Relaxed structures from a DFT study of Pd on Zr's site in ZrO2 (P21/c)

They can include metastable forms and reference structures, such as a clean host or a free molecule. Learned potentials proposed many of the starting structures, and made any amorphous part.

A periodic cell (O48PdZr23, charge -1, net moment 1 μB), relaxed in HSE06:
72
Lattice="6.0144 -5.2253 -5.2696 6.0144 5.2253 -5.2696 3.4302 0 10.5104" pbc="T T T"
O 8.528 0.915 -7.097
Zr 10.248 -0.226 -6.809
Zr 7.34 -2.858 -6.356
Zr 7.339 2.437 -6.366
O 9.054 -1.704 -6.07
O 10.93 1.281 -5.425
O 6.231 -1.209 -5.151
O 11.382 -1.261 -5.137
O 6.228 4.065 -5.114
O 8.071 -3.444 -4.488
O 8.095 1.762 -4.461
Zr 9.761 -2.41 -4.184
Zr 9.834 2.832 -4.195
Zr 6.913 0.24 -3.75
Zr 12.064 0.215 -3.758
O 8.637 -0.851 -3.443
O 5.38 -3.942 -2.807
O 5.348 1.314 -2.775
O 10.49 1.35 -2.786
O 5.817 -1.368 -2.531
O 10.954 -1.333 -2.513
O 5.735 3.787 -2.448
O 2.542 0.89 -1.855
O 12.805 0.894 -1.87
O 7.728 -4.316 -1.813
O 7.669 0.885 -1.831
Zr 4.241 -0.224 -1.559
Zr 9.397 -0.211 -1.545
Zr 14.57 -0.16 -1.533
Zr 6.482 -2.827 -1.137
Zr 6.476 2.379 -1.095
O 3.066 -1.731 -0.814
O 8.207 -1.726 -0.825
O 8.202 3.512 -0.817
O 4.919 1.262 -0.134
O 10.066 1.283 -0.144
O 5.397 -1.268 0.095
O 10.528 -1.256 0.11
O 7.245 -3.499 0.77
O 7.25 1.733 0.799
O 12.397 1.728 0.773
Zr 8.968 -2.389 1.08
Zr 8.959 2.859 1.094
Zr 6.054 0.229 1.513
Zr 11.2 0.236 1.518
O 2.693 -0.872 1.823
O 7.769 -0.885 1.813
O 12.895 -0.884 1.819
Pd 0.989 0.105 1.792
O 7.77 4.351 1.817
O 9.672 -3.892 2.424
O 4.499 1.345 2.491
O 9.634 1.362 2.486
O 4.971 -1.343 2.737
O 10.082 -1.336 2.736
O 10.104 3.897 2.739
O 6.826 0.915 3.401
Zr 3.43 -0.228 3.73
Zr 8.534 -0.208 3.719
Zr 5.646 2.415 4.141
Zr 5.638 -2.833 4.15
O 7.352 3.536 4.45
O 7.296 -1.662 4.452
O 9.059 -3.764 4.917
O 4.081 1.279 5.101
O 9.211 1.321 5.11
O 4.516 -1.26 5.372
O 6.409 1.741 6.031
Zr 8.151 -2.434 6.307
Zr 8.128 2.89 6.344
Zr 5.235 0.233 6.759
O 6.924 -0.904 7.071

A periodic cell (O48PdZr23, charge -2), relaxed in HSE06:
72
Lattice="6.0144 -5.2253 -5.2696 6.0144 5.2253 -5.2696 3.4302 0 10.5104" pbc="T T T"
O 8.491 0.817 -7.08
Zr 10.338 -0.19 -6.851
Zr 7.413 -2.812 -6.367
Zr 7.357 2.362 -6.385
O 9.101 -1.709 -6.088
O 10.938 1.256 -5.332
O 6.254 -1.287 -5.158
O 6.195 3.819 -5.211
O 11.442 -1.251 -5.139
O 8.098 1.761 -4.454
O 8.106 -3.308 -4.405
Zr 9.855 -2.355 -4.184
Zr 9.841 2.848 -4.182
Zr 4.726 -2.457 -4.12
Zr 6.929 0.204 -3.76
Zr 12.071 0.242 -3.735
O 8.7 -0.81 -3.463
O 5.358 1.274 -2.789
O 10.508 1.362 -2.74
O 5.15 -3.765 -2.611
O 5.876 -1.331 -2.54
O 10.981 -1.33 -2.511
O 5.674 3.73 -2.449
O 2.587 0.906 -1.861
O 7.671 0.866 -1.831
O 12.832 0.864 -1.82
O 7.667 -4.348 -1.619
Zr 4.273 -0.246 -1.561
Zr 14.556 -0.248 -1.569
Zr 9.396 -0.216 -1.535
Zr 6.479 -2.873 -1.133
Zr 6.473 2.382 -1.125
O 3.086 -1.777 -0.858
O 8.232 3.44 -0.861
O 8.23 -1.731 -0.823
O 4.917 1.267 -0.138
O 10.067 1.267 -0.133
O 5.393 -1.255 0.095
O 10.544 -1.27 0.11
Pd 1.203 0.168 0.78
O 7.236 1.744 0.817
O 12.38 1.743 0.795
O 7.215 -3.428 0.878
Zr 8.968 -2.401 1.082
Zr 8.973 2.828 1.062
Zr 6.047 0.213 1.52
Zr 11.214 0.218 1.513
O 2.716 -0.79 1.709
O 7.797 -0.856 1.796
O 12.916 -0.877 1.77
O 7.801 4.36 1.789
O 9.672 -3.901 2.478
O 9.627 1.347 2.482
O 4.504 1.372 2.495
O 10.099 -1.362 2.734
O 4.967 -1.347 2.723
O 10.127 3.871 2.714
O 6.809 0.857 3.433
Zr 3.288 -0.179 3.666
Zr 8.535 -0.244 3.722
Zr 5.623 -2.817 4.152
Zr 5.626 2.382 4.152
O 7.365 -1.765 4.424
O 7.331 3.486 4.423
O 9.203 -3.965 5.08
O 9.219 1.224 5.11
O 4.067 1.271 5.13
O 4.523 -1.269 5.362
O 6.394 1.717 6.041
Zr 8.119 2.838 6.374
Zr 5.211 0.208 6.76
O 6.939 -0.905 7.056

A periodic cell (O48PdZr23, charge -3, net moment 1 μB), relaxed in HSE06:
72
Lattice="6.0144 -5.2253 -5.2696 6.0144 5.2253 -5.2696 3.4302 0 10.5104" pbc="T T T"
O 8.487 0.808 -7.074
Zr 10.341 -0.197 -6.855
Zr 7.353 2.376 -6.381
Zr 7.402 -2.847 -6.315
O 9.115 -1.714 -6.115
O 10.955 1.239 -5.335
O 6.128 3.756 -5.299
O 6.257 -1.27 -5.156
O 11.454 -1.255 -5.147
O 8.09 1.772 -4.454
O 8.095 -3.209 -4.396
Zr 9.841 -2.352 -4.194
Zr 9.859 2.839 -4.17
Zr 4.739 -2.47 -4.136
Zr 6.927 0.208 -3.764
Zr 12.072 0.237 -3.734
O 8.714 -0.77 -3.471
O 5.358 1.275 -2.79
O 10.5 1.36 -2.736
O 5.15 -3.763 -2.605
O 5.885 -1.334 -2.541
O 10.972 -1.33 -2.514
O 5.677 3.727 -2.461
O 2.598 0.907 -1.869
O 7.664 0.862 -1.819
O 12.811 0.861 -1.827
O 7.678 -4.362 -1.588
Zr 4.272 -0.25 -1.566
Zr 14.569 -0.226 -1.55
Zr 9.393 -0.214 -1.536
Zr 6.485 -2.885 -1.137
Zr 6.466 2.385 -1.126
O 3.1 -1.788 -0.86
O 8.238 -1.742 -0.831
O 8.227 3.427 -0.844
O 4.918 1.261 -0.137
O 10.061 1.265 -0.129
O 5.404 -1.26 0.092
O 10.539 -1.266 0.114
Pd 1.187 0.141 0.799
O 7.233 1.747 0.822
O 12.362 1.754 0.809
O 7.215 -3.421 0.89
Zr 8.978 -2.41 1.088
Zr 8.972 2.832 1.068
Zr 6.051 0.207 1.524
Zr 11.214 0.215 1.522
O 2.802 -0.872 1.801
O 12.92 -0.868 1.76
O 7.815 -0.847 1.784
O 7.803 4.364 1.796
O 9.679 -3.919 2.467
O 4.505 1.364 2.493
O 9.628 1.351 2.487
O 5.056 -1.356 2.739
O 10.096 -1.376 2.739
O 10.141 3.874 2.696
O 6.824 0.878 3.421
Zr 8.541 -0.25 3.726
Zr 3.3 -0.205 3.668
Zr 5.623 2.383 4.146
Zr 5.633 -2.818 4.155
O 7.336 -1.719 4.436
O 7.274 3.522 4.421
O 9.052 -3.857 5.005
O 9.214 1.205 5.111
O 4.076 1.276 5.136
O 4.513 -1.267 5.357
O 6.401 1.713 6.031
Zr 8.116 2.84 6.35
Zr 5.218 0.205 6.76
O 6.944 -0.903 7.057

A periodic cell (O48PdZr23, charge -4), relaxed in HSE06:
72
Lattice="6.0144 -5.2253 -5.2696 6.0144 5.2253 -5.2696 3.4302 0 10.5104" pbc="T T T"
O 8.47 0.824 -7.086
Zr 10.326 -0.202 -6.839
Zr 7.366 -2.866 -6.422
Zr 7.342 2.418 -6.367
O 9.085 -1.69 -6.144
O 10.904 1.225 -5.307
O 6.169 3.838 -5.314
O 6.286 -1.277 -5.168
O 11.417 -1.299 -5.141
O 8.229 -3.467 -4.719
O 8.088 1.743 -4.455
Zr 4.765 -2.489 -4.167
Zr 9.808 -2.397 -4.229
Zr 9.844 2.837 -4.148
Zr 6.918 0.196 -3.766
Zr 12.104 0.231 -3.779
O 8.671 -0.859 -3.47
Pd 7.537 -4.178 -3.027
O 5.368 1.298 -2.809
O 10.486 1.338 -2.728
O 5.046 -3.741 -2.587
O 5.852 -1.314 -2.543
O 10.977 -1.325 -2.523
O 5.683 3.741 -2.463
O 2.568 0.873 -1.932
O 7.662 0.818 -1.82
O 12.801 0.821 -1.823
Zr 4.26 -0.249 -1.588
Zr 9.414 -0.232 -1.549
Zr 14.601 -0.213 -1.539
Zr 6.449 -2.856 -1.061
Zr 6.476 2.381 -1.141
O 7.409 -4.665 -1.043
O 8.296 3.315 -0.872
O 3.078 -1.758 -0.84
O 8.232 -1.775 -0.818
O 4.944 1.244 -0.179
O 10.078 1.249 -0.127
O 5.38 -1.256 0.087
O 10.545 -1.263 0.092
O 7.225 1.769 0.825
O 12.388 1.75 0.775
O 7.131 -3.271 1.044
Zr 8.963 -2.391 1.081
Zr 8.983 2.824 1.064
Zr 6.062 0.212 1.515
Zr 11.226 0.231 1.515
O 12.925 -0.857 1.741
O 7.855 -0.777 1.76
O 7.83 4.384 1.754
O 2.77 -0.97 1.877
O 9.681 -3.905 2.416
O 4.576 1.359 2.463
O 9.629 1.37 2.485
O 5.084 -1.357 2.742
O 10.094 -1.356 2.7
O 10.153 3.889 2.676
O 6.845 0.878 3.431
Zr 3.273 -0.243 3.686
Zr 8.55 -0.228 3.713
Zr 5.649 -2.838 4.126
Zr 5.636 2.394 4.126
O 7.36 -1.726 4.395
O 7.301 3.524 4.398
O 9.11 -3.838 4.945
O 9.211 1.224 5.11
O 4.074 1.284 5.093
O 4.532 -1.277 5.351
O 6.414 1.737 6.013
Zr 8.167 2.889 6.318
Zr 5.242 0.208 6.707
O 6.957 -0.907 7.011

A periodic cell (O48PdZr23), relaxed in DD-RSH-CAM:
72
Lattice="6.0144 -5.2253 -5.2696 6.0144 5.2253 -5.2696 3.4302 0 10.5104" pbc="T T T"
O 8.56 0.921 -7.115
Zr 10.228 -0.235 -6.784
Zr 7.305 -2.872 -6.371
Zr 7.365 2.425 -6.383
O 9.02 -1.737 -5.999
O 10.939 1.283 -5.449
O 11.34 -1.284 -5.143
O 6.211 -1.198 -5.138
O 6.223 4.141 -5.073
O 8.118 1.726 -4.496
O 7.994 -3.625 -4.431
Zr 9.75 -2.434 -4.152
Zr 9.821 2.828 -4.192
Zr 12.072 0.212 -3.773
Zr 6.915 0.253 -3.746
O 8.595 -0.916 -3.416
O 5.418 -3.937 -2.843
O 10.502 1.333 -2.814
O 5.376 1.396 -2.768
O 10.93 -1.351 -2.52
O 5.786 -1.339 -2.51
O 5.899 3.942 -2.489
O 7.708 -4.32 -1.877
O 2.54 0.917 -1.87
O 7.696 0.914 -1.864
O 12.818 0.924 -1.916
Zr 4.224 -0.212 -1.546
Zr 9.396 -0.218 -1.55
Zr 14.557 -0.151 -1.542
Zr 6.473 -2.801 -1.136
Zr 6.514 2.385 -1.089
O 3.054 -1.706 -0.787
O 8.189 -1.709 -0.804
O 8.198 3.542 -0.779
O 10.09 1.277 -0.163
O 4.936 1.266 -0.137
O 5.378 -1.281 0.115
O 10.515 -1.261 0.12
O 7.264 -3.538 0.716
O 12.418 1.694 0.746
O 7.276 1.701 0.756
Zr 8.957 -2.386 1.075
Zr 8.964 2.859 1.103
Zr 6.063 0.228 1.504
Zr 11.213 0.227 1.508
O 7.749 -0.918 1.842
Pd 0.985 0.117 1.803
O 7.746 4.316 1.842
O 2.639 -0.896 1.858
O 12.912 -0.927 1.887
O 9.683 -3.892 2.407
O 4.506 1.326 2.481
O 9.674 1.346 2.466
O 10.069 -1.345 2.75
O 4.932 -1.347 2.751
O 10.08 3.892 2.765
O 6.848 0.948 3.363
Zr 3.44 -0.237 3.745
Zr 8.528 -0.206 3.717
Zr 5.64 -2.842 4.147
Zr 5.657 2.41 4.14
O 7.274 -1.632 4.482
O 7.345 3.571 4.483
O 9.043 -3.733 4.884
O 4.101 1.279 5.081
O 9.231 1.349 5.096
O 4.505 -1.262 5.391
O 6.434 1.728 6.002
Zr 8.137 -2.412 6.304
Zr 8.141 2.911 6.324
Zr 5.247 0.243 6.753
O 6.907 -0.909 7.101

A periodic cell (O48PdZr23, charge -1, net moment 1 μB), relaxed in DD-RSH-CAM:
72
Lattice="6.0144 -5.2253 -5.2696 6.0144 5.2253 -5.2696 3.4302 0 10.5104" pbc="T T T"
O 8.547 0.942 -7.129
Zr 10.243 -0.227 -6.809
Zr 7.349 -2.858 -6.358
Zr 7.349 2.433 -6.371
O 9.037 -1.671 -6.041
O 10.948 1.284 -5.438
O 11.364 -1.263 -5.122
O 6.212 -1.208 -5.136
O 6.21 4.061 -5.097
O 8.089 -3.468 -4.518
O 8.116 1.731 -4.492
Zr 9.754 -2.406 -4.185
Zr 9.828 2.835 -4.193
Zr 6.921 0.242 -3.751
Zr 12.072 0.216 -3.759
O 8.617 -0.882 -3.412
O 5.396 -3.94 -2.823
O 5.366 1.31 -2.789
O 10.508 1.346 -2.801
O 5.799 -1.368 -2.515
O 10.937 -1.331 -2.496
O 5.717 3.788 -2.431
O 2.56 0.916 -1.883
O 7.688 0.915 -1.861
O 12.823 0.923 -1.899
O 7.744 -4.292 -1.846
Zr 4.234 -0.228 -1.559
Zr 9.389 -0.214 -1.543
Zr 14.563 -0.162 -1.526
Zr 6.489 -2.833 -1.137
Zr 6.482 2.378 -1.097
O 3.05 -1.704 -0.785
O 8.188 -1.7 -0.795
O 8.184 3.539 -0.789
O 10.086 1.286 -0.16
O 4.938 1.263 -0.149
O 5.379 -1.272 0.11
O 10.508 -1.259 0.125
O 7.262 -3.527 0.742
O 12.414 1.701 0.741
O 7.269 1.705 0.769
Zr 8.96 -2.387 1.084
Zr 8.951 2.862 1.096
Zr 6.061 0.231 1.512
Zr 11.209 0.238 1.514
O 7.751 -0.913 1.842
O 12.88 -0.909 1.846
Pd 0.992 0.106 1.8
O 7.752 4.323 1.849
O 2.672 -0.899 1.852
O 9.689 -3.895 2.409
O 4.516 1.342 2.475
O 9.653 1.358 2.47
O 10.065 -1.331 2.748
O 4.953 -1.34 2.752
O 10.084 3.899 2.756
O 6.845 0.943 3.372
Zr 3.422 -0.231 3.731
Zr 8.526 -0.211 3.721
Zr 5.646 -2.834 4.148
Zr 5.654 2.411 4.139
O 7.28 -1.637 4.48
O 7.332 3.565 4.481
O 9.073 -3.754 4.899
O 4.1 1.281 5.085
O 9.23 1.325 5.095
O 4.496 -1.262 5.386
O 6.428 1.715 6.002
Zr 8.145 -2.431 6.306
Zr 8.122 2.894 6.347
Zr 5.243 0.235 6.758
O 6.906 -0.933 7.099

A periodic cell (O48PdZr23, charge -2), relaxed in DD-RSH-CAM:
72
Lattice="6.0144 -5.2253 -5.2696 6.0144 5.2253 -5.2696 3.4302 0 10.5104" pbc="T T T"
O 8.505 0.849 -7.112
Zr 10.328 -0.186 -6.849
Zr 7.421 -2.808 -6.371
Zr 7.357 2.361 -6.386
O 9.082 -1.672 -6.064
O 10.96 1.258 -5.343
O 6.182 3.808 -5.199
O 6.241 -1.296 -5.143
O 11.426 -1.251 -5.122
O 8.144 -3.342 -4.457
O 8.115 1.728 -4.485
Zr 9.85 -2.349 -4.182
Zr 9.835 2.847 -4.182
Zr 4.723 -2.458 -4.121
Zr 6.932 0.203 -3.76
Zr 12.075 0.245 -3.736
O 8.676 -0.844 -3.43
O 5.372 1.266 -2.804
O 10.524 1.36 -2.751
O 5.158 -3.763 -2.612
O 5.856 -1.326 -2.526
O 10.963 -1.326 -2.494
O 5.641 3.716 -2.427
O 2.591 0.924 -1.878
O 7.688 0.897 -1.861
O 12.85 0.89 -1.846
O 7.703 -4.294 -1.65
Zr 14.55 -0.252 -1.569
Zr 4.264 -0.244 -1.56
Zr 9.389 -0.217 -1.534
Zr 6.486 -2.872 -1.131
Zr 6.475 2.378 -1.125
O 3.07 -1.754 -0.833
O 8.209 -1.694 -0.79
O 8.211 3.473 -0.834
O 4.936 1.269 -0.152
O 10.084 1.274 -0.148
O 5.369 -1.254 0.109
O 10.526 -1.268 0.126
Pd 1.213 0.151 0.776
O 7.256 1.715 0.787
O 12.404 1.711 0.764
O 7.233 -3.456 0.853
Zr 8.96 -2.398 1.082
Zr 8.967 2.834 1.063
Zr 6.055 0.217 1.518
Zr 11.218 0.225 1.51
O 2.7 -0.825 1.737
O 7.778 -0.885 1.827
O 12.897 -0.898 1.794
O 7.782 4.332 1.818
O 9.689 -3.899 2.457
O 9.642 1.347 2.465
O 4.525 1.369 2.481
O 10.084 -1.356 2.748
O 4.957 -1.343 2.734
O 10.107 3.874 2.727
O 6.827 0.888 3.407
Zr 3.279 -0.179 3.662
Zr 8.528 -0.249 3.725
Zr 5.632 -2.816 4.148
Zr 5.631 2.381 4.15
O 7.347 -1.735 4.451
O 7.311 3.518 4.458
O 9.24 -3.975 5.064
O 9.237 1.218 5.095
O 4.088 1.274 5.116
O 4.511 -1.275 5.377
O 6.41 1.689 6.017
Zr 8.108 2.838 6.383
Zr 5.215 0.209 6.761
O 6.924 -0.933 7.085

A periodic cell (O48PdZr23, charge -3, net moment 1 μB), relaxed in DD-RSH-CAM:
72
Lattice="6.0144 -5.2253 -5.2696 6.0144 5.2253 -5.2696 3.4302 0 10.5104" pbc="T T T"
O 8.506 0.843 -7.111
Zr 10.329 -0.195 -6.856
Zr 7.352 2.375 -6.387
Zr 7.412 -2.834 -6.328
O 9.099 -1.67 -6.094
O 10.981 1.237 -5.349
O 6.103 3.738 -5.303
O 6.244 -1.279 -5.142
O 11.441 -1.255 -5.133
O 8.128 -3.232 -4.454
O 8.105 1.736 -4.489
Zr 9.84 -2.345 -4.195
Zr 9.856 2.831 -4.173
Zr 4.737 -2.473 -4.139
Zr 6.93 0.206 -3.764
Zr 12.08 0.237 -3.735
O 8.693 -0.803 -3.44
O 5.37 1.265 -2.807
O 10.518 1.357 -2.753
O 5.161 -3.762 -2.606
O 5.87 -1.331 -2.53
O 10.955 -1.324 -2.499
O 5.642 3.706 -2.44
O 2.595 0.917 -1.875
O 7.684 0.897 -1.852
O 12.829 0.89 -1.853
O 7.717 -4.308 -1.618
Zr 4.266 -0.256 -1.567
Zr 14.559 -0.23 -1.556
Zr 9.387 -0.213 -1.534
Zr 6.496 -2.878 -1.133
Zr 6.468 2.376 -1.123
O 3.079 -1.759 -0.831
O 8.218 -1.702 -0.799
O 8.201 3.466 -0.811
O 4.933 1.261 -0.154
O 10.079 1.277 -0.149
O 5.379 -1.259 0.108
O 10.521 -1.262 0.13
Pd 1.175 0.113 0.849
O 7.254 1.715 0.793
O 12.391 1.723 0.776
O 7.234 -3.45 0.865
Zr 8.972 -2.402 1.087
Zr 8.965 2.835 1.071
Zr 6.059 0.213 1.524
Zr 11.216 0.227 1.515
O 7.795 -0.878 1.817
O 12.904 -0.883 1.778
O 7.784 4.335 1.824
O 2.792 -0.932 1.852
O 9.693 -3.916 2.446
O 4.522 1.358 2.479
O 9.642 1.351 2.47
O 10.121 3.88 2.705
O 5.056 -1.352 2.753
O 10.084 -1.368 2.752
O 6.84 0.905 3.399
Zr 8.534 -0.252 3.725
Zr 3.298 -0.207 3.676
Zr 5.626 2.384 4.141
Zr 5.644 -2.817 4.151
O 7.325 -1.694 4.463
O 7.247 3.556 4.456
O 9.084 -3.855 4.983
O 9.234 1.197 5.096
O 4.097 1.283 5.126
O 4.5 -1.271 5.371
O 6.418 1.684 6.007
Zr 8.101 2.838 6.357
Zr 5.22 0.206 6.761
O 6.928 -0.93 7.085

A periodic cell (O48PdZr23, charge -4), relaxed in DD-RSH-CAM:
72
Lattice="6.0144 -5.2253 -5.2696 6.0144 5.2253 -5.2696 3.4302 0 10.5104" pbc="T T T"
O 8.485 0.856 -7.118
Zr 10.321 -0.198 -6.842
Zr 7.371 -2.862 -6.425
Zr 7.341 2.417 -6.368
O 9.065 -1.643 -6.113
O 10.931 1.227 -5.317
O 6.141 3.817 -5.315
O 6.269 -1.283 -5.148
O 11.415 -1.294 -5.13
O 8.266 -3.468 -4.754
O 8.104 1.71 -4.49
Zr 4.758 -2.488 -4.16
Zr 9.814 -2.378 -4.23
Zr 9.839 2.827 -4.151
Zr 6.924 0.196 -3.766
Zr 12.108 0.234 -3.77
O 8.663 -0.874 -3.448
Pd 7.572 -4.144 -3.057
O 5.383 1.288 -2.826
O 10.505 1.336 -2.739
O 5.057 -3.739 -2.586
O 5.839 -1.309 -2.526
O 10.962 -1.319 -2.504
O 5.646 3.72 -2.445
O 2.583 0.901 -1.957
O 7.681 0.849 -1.851
O 12.817 0.847 -1.842
Zr 4.253 -0.253 -1.589
Zr 9.408 -0.232 -1.549
Zr 14.593 -0.22 -1.538
O 7.429 -4.638 -1.085
Zr 6.464 -2.856 -1.064
Zr 6.481 2.373 -1.144
O 3.062 -1.731 -0.817
O 8.219 -1.746 -0.795
O 8.274 3.342 -0.835
O 4.96 1.242 -0.196
O 10.094 1.256 -0.141
O 5.364 -1.264 0.101
O 10.525 -1.263 0.107
O 7.242 1.731 0.797
O 12.407 1.724 0.753
O 7.145 -3.299 1.016
Zr 8.959 -2.389 1.084
Zr 8.973 2.825 1.07
Zr 6.069 0.213 1.515
Zr 11.229 0.236 1.511
O 12.909 -0.876 1.762
O 7.835 -0.812 1.793
O 7.81 4.358 1.782
O 2.761 -1.03 1.926
O 9.698 -3.907 2.401
O 4.593 1.36 2.445
O 9.641 1.366 2.47
O 10.08 -1.35 2.713
O 10.135 3.892 2.688
O 5.076 -1.354 2.758
O 6.861 0.904 3.405
Zr 3.262 -0.251 3.694
Zr 8.542 -0.236 3.718
Zr 5.658 -2.838 4.128
Zr 5.638 2.39 4.12
O 7.343 -1.701 4.429
O 7.271 3.555 4.431
O 9.117 -3.829 4.924
O 9.23 1.216 5.093
O 4.091 1.285 5.08
O 4.513 -1.281 5.364
O 6.428 1.707 5.984
Zr 8.153 2.883 6.32
Zr 5.242 0.21 6.707
O 6.936 -0.934 7.043
